K3MnF7 (P4/mbm)

The starting structure is that of Rb3TiF7 (P4/mbm), with Ti replaced by Mn, and Rb replaced by K.

VASP relaxed the atoms and the lattice in PBE+U, with PBE PAW potentials (F, K_sv, Mn_pv), a 520 eV cutoff, Gaussian smearing of 0.05 eV, U = 3.9 eV on Mn d and 3×3×4 k-points along the computed cell's own vectors. r2SCAN was run once at that geometry, with no U, from the same starting spins. The spins are collinear and spin–orbit coupling is left out, so no moment has an orbital part. An atom's moment is the part within a sphere round it, so the atoms' moments needn't add up to the cell's. In a test, such moments on V to Ni lay typically 0.2 to 0.4 μB from measured ordered moments. In a test, a search of spin orders like the one below ended with antiparallel spins for three in four known antiferromagnets, and with parallel ones for seven in eight ferromagnets.

Computing times, on virtual CPUs of a shared Intel Xeon server
Method | k-points | Work | Runs | Total CPU time
PBE+U (VASP) | 3×3×4 | 1 cell of 22 atoms, relaxed | 3 | 60 min
r2SCAN (VASP) | 3×3×4 | 1 cell of 22 atoms, fixed geometry | 1 | 55 min
A total includes any relaxation, mostly from another method's geometry, and further runs for band edges, spin states, other properties or references, whose cells and meshes can differ.

A machine-learned potential finds that the relaxed structure, once disturbed, distorts and gains about 8 meV per atom or more. The PBE+U formation energy is against the pure elements, each relaxed by the same method but with no U on Mn. It includes the fitted corrections of Wang et al. (2021) that the Materials Project uses: −0.462 eV for each F and −1.668 eV for each Mn. In a test on known compounds, such values lay typically 0.05 eV per atom from measured enthalpies, and over 0.18 in one case of ten. It doesn't show whether the crystal is stable against other compounds.

The crystal is tetragonal, P4/mbm (No. 127), with a = 7.954 Å, c = 5.724 Å. These and the sites are of the conventional cell, and the computed one has 22 atoms.

Element | Site | Position | Spin moment in PBE+U (μB) | Spin moment in r2SCAN (μB)
F | 8k | 0.1134, 0.3866, 0.2317 | 0.00 | 0.02
F | 2b | 0, 0, 1/2 | 0.00 | 0.00
F | 4g | 0.3365, 0.1635, 0 | 0.00 | 0.02
K | 4h | 0.3088, 0.1912, 1/2 | 0.00 | 0.00
K | 2a | 0, 0, 0 | 0.00 | 0.00
Mn | 2d | 0, 1/2, 0 | 2.96 | 2.81

Net spin moment of the 22-atom cell: PBE+U gives 6.00 μB, r2SCAN gives 6.00 μB
Formation energy: PBE+U gives −2.909 eV/atom
Volume: PBE+U gives 16.46 Å³ per atom

In PBE+U the state given has parallel spins, and a gap at the computed k-points. Its spins started with sizes of 5 μB on Mn. The crystal was first relaxed from a start with parallel spins, and one other pattern of signs was then tried at that geometry. The first state is the one given. The other had antiparallel spins that cancel, and lay 1 meV per atom of Mn above it. So small a difference leaves the true order open. The relaxation kept the symmetry of the atoms and their starting spins. Any distortions of under 0.02 Å were then averaged out.